Relaxed structures: Ge3Hf3N8

Biaxial strain was applied to Ge3Hf3N8 in the (0001) plane. Positive strain is tensile. Indices refer to the conventional cell of the ordered crystal (P-6). The atoms and the rest of the lattice relaxed, so that the only stress is the imposed one.

Ge3Hf3N8 (P-6), relaxed in PBEsol (Quantum ESPRESSO):
{"group": "P-6", "cell": {"a": 8.514, "c": 3.253}, "sites": [["Ge", "3k", 0.1709, 0.7501, 0.5], ["Hf", "3j", 0.3977, 0.1588, 0], ["N", "1d", "1/3", "2/3", 0.5], ["N", "1e", "2/3", "1/3", 0], ["N", "3j", 0.0353, 0.6836, 0], ["N", "3k", 0.0003, 0.3106, 0.5]]}

Ge3Hf3N8 (P-6), -2% biaxial strain in the (0001) plane, relaxed in PBEsol (Quantum ESPRESSO):
{"group": "P-6", "cell": {"a": 8.344, "c": 3.291}, "sites": [["Ge", "3k", 0.2459, 0.173, 0.5], ["Hf", "3j", 0.0642, 0.4818, 0], ["N", "1b", 0, 0, 0.5], ["N", "1c", "1/3", "2/3", 0], ["N", "3j", 0.308, 0.3075, 0], ["N", "3k", 0.3608, 0.0349, 0.5]]}

Ge3Hf3N8 (P-6), -1% biaxial strain in the (0001) plane, relaxed in PBEsol (Quantum ESPRESSO):
{"group": "P-6", "cell": {"a": 8.43, "c": 3.273}, "sites": [["Ge", "3k", 0.1662, 0.7455, 0.5], ["Hf", "3j", 0.3974, 0.1542, 0], ["N", "1d", "1/3", "2/3", 0.5], ["N", "1e", "2/3", "1/3", 0], ["N", "3j", 0.0313, 0.677, 0], ["N", "3k", 0.0034, 0.309, 0.5]]}

Ge3Hf3N8 (P-6), +1% biaxial strain in the (0001) plane, relaxed in PBEsol (Quantum ESPRESSO):
{"group": "P-6", "cell": {"a": 8.6, "c": 3.233}, "sites": [["Ge", "3k", 0.1749, 0.754, 0.5], ["Hf", "3j", 0.3982, 0.1628, 0], ["N", "1d", "1/3", "2/3", 0.5], ["N", "1e", "2/3", "1/3", 0], ["N", "3j", 0.0384, 0.6884, 0], ["N", "3k", 0.3137, 0.0025, 0.5]]}

Ge3Hf3N8 (P-6), +2% biaxial strain in the (0001) plane, relaxed in PBEsol (Quantum ESPRESSO):
{"group": "P-6", "cell": {"a": 8.685, "c": 3.214}, "sites": [["Ge", "3k", 0.1783, 0.7573, 0.5], ["Hf", "3j", 0.3988, 0.1662, 0], ["N", "1d", "1/3", "2/3", 0.5], ["N", "1e", "2/3", "1/3", 0], ["N", "3j", 0.041, 0.6921, 0], ["N", "3k", 0.3162, 0.0049, 0.5]]}

Ge3Hf3N8 (P-6), +2% biaxial strain in the (0001) plane, other dimensions held, relaxed in PBEsol (Quantum ESPRESSO):
{"group": "P-6", "cell": {"a": 8.685, "c": 3.253}, "sites": [["Ge", "3k", 0.179, 0.7587, 0.5], ["Hf", "3j", 0.3983, 0.1662, 0], ["N", "1d", "1/3", "2/3", 0.5], ["N", "1e", "2/3", "1/3", 0], ["N", "3j", 0.0421, 0.694, 0], ["N", "3k", 0.3174, 0.0066, 0.5]]}
